Orthorhombic PbGe5SiC from first principles

PbGe5SiC was modelled from SnGe5Si2 (Pmm2; itself made from Ge by substitution) by replacing Sn by Pb, then replacing 50% of the Si by C in an ordered pattern.

Structure relaxed by r2SCAN in a DFT program. Relaxed separately: PBEsol, the hybrid HISS+SOC and the machine-learned potential PET-OMAD-S.

Computing times, on virtual CPUs of a shared Intel Xeon server
Method | k-points | One run
r2SCAN | 9×5×6 | 2.2 min on 2 CPUs
PBEsol | 9×5×6 | 75 s on 2 CPUs
r2SCAN+SOC | 9×5×6 | 7.7 min on 2 CPUs
HSE06 | 7×4×5 | 3 min on 4 CPUs
HISS+SOC | 7×4×5 | 20 min on 16 CPUs
PET-OMAD-S | n/a | under 1 s on 1 CPU
One run is the wall time to compute the 8-atom cell from scratch, at fixed geometry with those k-points, plus any analysis of its bands, orbitals and charges, which differs between methods.

The formation energy's elemental references include diamond-cubic C. HISS+SOC tends to make a metal's bands too wide and its moments too large, so a GGA is often nearer to measurement. HISS is a doubly range-separated hybrid on PBE, with exact exchange only at middle range. The density of states is a broadened average over interpolated bands, and can be 20% or more from the value at the Fermi level itself.

data_PbGe5SiC
_symmetry_space_group_name_H-M 'Pmm2'
_symmetry_Int_Tables_number 25
_cell_length_a 3.883
_cell_length_b 7.902
_cell_length_c 5.498
_cell_angle_alpha 90
_cell_angle_beta 90
_cell_angle_gamma 90
loop_
_atom_site_label
_atom_site_fract_x
_atom_site_fract_y
_atom_site_fract_z
C1 0 0 0.9855
Si1 0.5 0.5 0.3186
Ge1 0.5 0 0.1788
Ge2 0.5 0.2253 0.495
Ge3 0 0.2 0.7622
Pb1 0 0.5 0.0028

Property | r2SCAN | PBEsol | HISS+SOC | PET-OMAD-S
Formation energy (eV/atom) | 0.374 | 0.373 | n/a | 0.363
Volume per atom (Å³) | 21.09 | 20.90 | 20.49 | 20.84
Bulk modulus (GPa) | n/a | 71 | n/a | 70
Density of states within 0.4 eV of E_F (states/eV per atom) | 0.10 | 0.13 | 0.05 | n/a
Shear modulus (GPa) | n/a | 42 | n/a | 37
Debye temperature from elasticity (K) | n/a | 315 | n/a | 299

It has no band gap in r2SCAN. It has none in HSE06 or HISS+SOC either.

At 0 K, r2SCAN finds no imaginary vibration at the zone centre. In r2SCAN it is unstable against its elements.